Relaxed structures: MgPd3Cu2

Films of MgPd3Cu2 with (10-10) faces were cut to different thicknesses. Each has the bulk's composition, and bare surfaces. Indices refer to the conventional cell of the ordered crystal (P-3m1). On the cubic axes of the simpler crystal in which Mg and Cu aren't told apart, (10-10) is of the type {211}. The in-plane lattice was held at the bulk's, and all atoms relaxed.

The (10-10) surface of MgPd3Cu2 (P-3m1), 3.7 Å film, relaxed in r2SCAN:
6
Lattice="4.2752 0 0 0 5.2457 0 0 0 15.4557" pbc="T T F"
Pd 0 0.892 6.553
Cu 0 3.486 6.603
Mg 2.138 0 7.728
Pd 2.138 2.623 7.728
Cu 0 1.759 8.852
Pd 0 4.353 8.903

The (10-10) surface of MgPd3Cu2 (P-3m1), 3.7 Å film, relaxed in PBEsol:
6
Lattice="4.2534 0 0 0 5.2163 0 0 0 15.4557" pbc="T T F"
Pd 0 0.904 6.565
Cu 0 3.477 6.594
Mg 2.127 0 7.728
Pd 2.127 2.608 7.728
Cu 0 1.739 8.862
Pd 0 4.312 8.891

The (10-10) surface of MgPd3Cu2 (P-3m1), 11.1 Å film, relaxed in r2SCAN:
18
Lattice="4.2752 0 0 0 5.2457 0 0 0 22.8228" pbc="T T F"
Pd 0 0.953 6.573
Cu 0 3.525 6.6
Mg 2.138 5.174 7.587
Pd 2.138 2.589 7.723
Cu 0 1.777 8.953
Pd 0 4.355 8.97
Pd 2.138 0.883 10.142
Cu 2.138 3.475 10.197
Mg 0 0 11.411
Pd 0 2.623 11.411
Cu 2.138 1.771 12.626
Pd 2.138 4.363 12.681
Pd 0 0.89 13.853
Cu 0 3.469 13.869
Pd 2.138 2.656 15.1
Mg 2.138 0.072 15.235
Cu 0 1.721 16.223
Pd 0 4.292 16.25

The (10-10) surface of MgPd3Cu2 (P-3m1), 11.1 Å film, relaxed in PBEsol:
18
Lattice="4.2534 0 0 0 5.2163 0 0 0 22.8228" pbc="T T F"
Pd 0 0.972 6.602
Cu 0 3.521 6.619
Mg 2.127 5.14 7.588
Pd 2.127 2.57 7.749
Cu 0 1.771 8.972
Pd 0 4.334 8.982
Pd 2.127 0.881 10.143
Cu 2.127 3.46 10.205
Mg 0 0 11.411
Pd 0 2.608 11.411
Cu 2.127 1.756 12.618
Pd 2.127 4.335 12.68
Pd 0 0.882 13.841
Cu 0 3.446 13.85
Pd 2.127 2.646 15.074
Mg 2.127 0.076 15.235
Cu 0 1.695 16.204
Pd 0 4.244 16.221

The (10-10) surface of MgPd3Cu2 (P-3m1), 14.7 Å film, relaxed in r2SCAN:
24
Lattice="4.2752 0 0 0 5.2457 0 0 0 26.5064" pbc="T T F"
Pd 0 0.949 6.586
Cu 0 3.523 6.607
Mg 2.138 5.15 7.576
Pd 2.138 2.568 7.705
Cu 0 1.787 8.962
Pd 0 4.364 8.976
Pd 2.138 0.863 10.134
Cu 2.138 3.449 10.165
Mg 0 0.017 11.426
Pd 0 2.633 11.418
Cu 2.138 1.733 12.61
Pd 2.138 4.311 12.631
Pd 0 0.934 13.876
Cu 0 3.513 13.897
Pd 2.138 2.612 15.088
Mg 2.138 5.228 15.08
Cu 0 1.796 16.342
Pd 0 4.383 16.373
Pd 2.138 0.881 17.531
Cu 2.138 3.459 17.545
Pd 0 2.677 18.801
Mg 0 0.095 18.93
Cu 2.138 1.723 19.9
Pd 2.138 4.297 19.921

The (10-10) surface of MgPd3Cu2 (P-3m1), 14.7 Å film, relaxed in PBEsol:
24
Lattice="4.2534 0 0 0 5.2163 0 0 0 26.5064" pbc="T T F"
Pd 0 0.962 6.628
Cu 0 3.514 6.638
Mg 2.127 5.11 7.585
Pd 2.127 2.542 7.739
Cu 0 1.783 8.994
Pd 0 4.344 8.999
Pd 2.127 0.857 10.143
Cu 2.127 3.429 10.178
Mg 0 0.022 11.44
Pd 0 2.624 11.433
Cu 2.127 1.713 12.608
Pd 2.127 4.276 12.631
Pd 0 0.94 13.876
Cu 0 3.503 13.898
Pd 2.127 2.593 15.073
Mg 2.127 5.194 15.067
Cu 0 1.788 16.328
Pd 0 4.36 16.364
Pd 2.127 0.872 17.507
Cu 2.127 3.434 17.513
Pd 0 2.675 18.768
Mg 0 0.107 18.921
Cu 2.127 1.703 19.868
Pd 2.127 4.254 19.878
